Relaxed structures: MgCuAs

In MgCuAs, a fraction x of the As atoms was replaced by P. Every composition used one cell of 12 atoms with 4 of these sites, and the atoms and the lattice relaxed.

MgCuAs (P4/nmm), relaxed in r2SCAN (our DFT code):
{"group": "P4/nmm", "origin": 2, "cell": {"a": 3.961, "c": 6.269}, "sites": [["As", "2c", 0.25, 0.25, 0.7467], ["Cu", "2a", 0.25, 0.75, 0], ["Mg", "2c", 0.25, 0.25, 0.3211]]}

MgCuAs (P4/nmm), relaxed in PBEsol (our DFT code):
{"group": "P4/nmm", "origin": 2, "cell": {"a": 3.952, "c": 6.235}, "sites": [["As", "2c", 0.25, 0.25, 0.7482], ["Cu", "2a", 0.25, 0.75, 0], ["Mg", "2c", 0.25, 0.25, 0.3204]]}

MgCuAs (P4/nmm), relaxed in rMS-RPBEl (VASP):
{"group": "P4/nmm", "origin": 2, "cell": {"a": 3.993, "c": 6.26}, "sites": [["As", "2c", 0.25, 0.25, 0.2506], ["Cu", "2a", 0.25, 0.75, 0], ["Mg", "2c", 0.25, 0.25, 0.6807]]}

MgCuAs (P4/nmm), relaxed in HSE06 (our DFT code):
{"group": "P4/nmm", "origin": 2, "cell": {"a": 3.967, "c": 6.318}, "sites": [["As", "2c", 0.25, 0.25, 0.2542], ["Cu", "2a", 0.25, 0.75, 0], ["Mg", "2c", 0.25, 0.25, 0.6756]]}

Mg4Cu4As3P (I4mm), relaxed in rMS-RPBEl (VASP):
{"group": "I4mm", "cell": {"a": 5.593, "c": 12.509}, "sites": [["As", "2a", 0, 0, 0.6269], ["As", "4b", 0, 0.5, 0.3755], ["Cu", "8c", 0.2413, 0.2413, 0.2475], ["Mg", "2a", 0, 0, 0.4127], ["Mg", "2a", 0, 0, 0.9137], ["Mg", "4b", 0, 0.5, 0.0896], ["P", "2a", 0, 0, 0.1264]]}

Mg4Cu4As3P (I4mm), relaxed in HSE06 (our DFT code):
{"group": "I4mm", "cell": {"a": 5.568, "c": 12.569}, "sites": [["As", "2a", 0, 0, 0.6235], ["As", "4b", 0, 0.5, 0.3773], ["Cu", "8c", 0.2445, 0.2445, 0.2474], ["Mg", "2a", 0, 0, 0.413], ["Mg", "2a", 0, 0, 0.9176], ["Mg", "4b", 0, 0.5, 0.0877], ["P", "2a", 0, 0, 0.1263]]}

Mg2Cu2AsP (Imma), relaxed in PBEsol (our DFT code):
{"group": "Imma", "cell": {"a": 5.463, "b": 5.529, "c": 12.337}, "sites": [["As", "4e", 0, 0.25, 0.1247], ["Cu", "8g", 0.25, 0.0122, 0.75], ["Mg", "4e", 0, 0.25, 0.4156], ["Mg", "4e", 0, 0.25, 0.9121], ["P", "4e", 0, 0.25, 0.6275]]}

Mg2Cu2AsP (Imma), relaxed in rMS-RPBEl (VASP):
{"group": "Imma", "cell": {"a": 5.506, "b": 5.582, "c": 12.418}, "sites": [["As", "4e", 0, 0.25, 0.1255], ["Cu", "8g", 0.25, 0.0123, 0.75], ["Mg", "4e", 0, 0.25, 0.4144], ["Mg", "4e", 0, 0.25, 0.9118], ["P", "4e", 0, 0.25, 0.6267]]}

Mg2Cu2AsP (Imma), relaxed in HSE06 (our DFT code):
{"group": "Imma", "cell": {"a": 5.5, "b": 5.548, "c": 12.49}, "sites": [["As", "4e", 0, 0.25, 0.1231], ["Cu", "8g", 0.25, 0.01, 0.75], ["Mg", "4e", 0, 0.25, 0.4171], ["Mg", "4e", 0, 0.25, 0.9128], ["P", "4e", 0, 0.25, 0.6258]]}

Mg4Cu4AsP3 (I4mm), relaxed in PBEsol (our DFT code):
{"group": "I4mm", "cell": {"a": 5.442, "c": 12.28}, "sites": [["As", "2a", 0, 0, 0.6238], ["Cu", "8c", 0.2449, 0.2449, 0.2527], ["Mg", "2a", 0, 0, 0.4122], ["Mg", "2a", 0, 0, 0.9158], ["Mg", "4b", 0, 0.5, 0.0833], ["P", "2a", 0, 0, 0.1271], ["P", "4b", 0, 0.5, 0.3719]]}

Mg4Cu4AsP3 (I4mm), relaxed in rMS-RPBEl (VASP):
{"group": "I4mm", "cell": {"a": 5.489, "c": 12.383}, "sites": [["As", "2a", 0, 0, 0.6253], ["Cu", "8c", 0.2441, 0.2441, 0.2513], ["Mg", "2a", 0, 0, 0.4125], ["Mg", "2a", 0, 0, 0.9148], ["Mg", "4b", 0, 0.5, 0.0848], ["P", "2a", 0, 0, 0.1265], ["P", "4b", 0, 0.5, 0.373]]}

Mg4Cu4AsP3 (I4mm), relaxed in HSE06 (our DFT code):
{"group": "I4mm", "cell": {"a": 5.473, "c": 12.424}, "sites": [["As", "2a", 0, 0, 0.6225], ["Cu", "8c", 0.2457, 0.2457, 0.2524], ["Mg", "2a", 0, 0, 0.4127], ["Mg", "2a", 0, 0, 0.9169], ["Mg", "4b", 0, 0.5, 0.0825], ["P", "2a", 0, 0, 0.1254], ["P", "4b", 0, 0.5, 0.374]]}

MgCuP (P4/nmm), relaxed in rMS-RPBEl (VASP):
{"group": "P4/nmm", "origin": 2, "cell": {"a": 3.839, "c": 6.161}, "sites": [["Cu", "2a", 0.25, 0.75, 0], ["Mg", "2c", 0.25, 0.25, 0.6687], ["P", "2c", 0.25, 0.25, 0.2467]]}
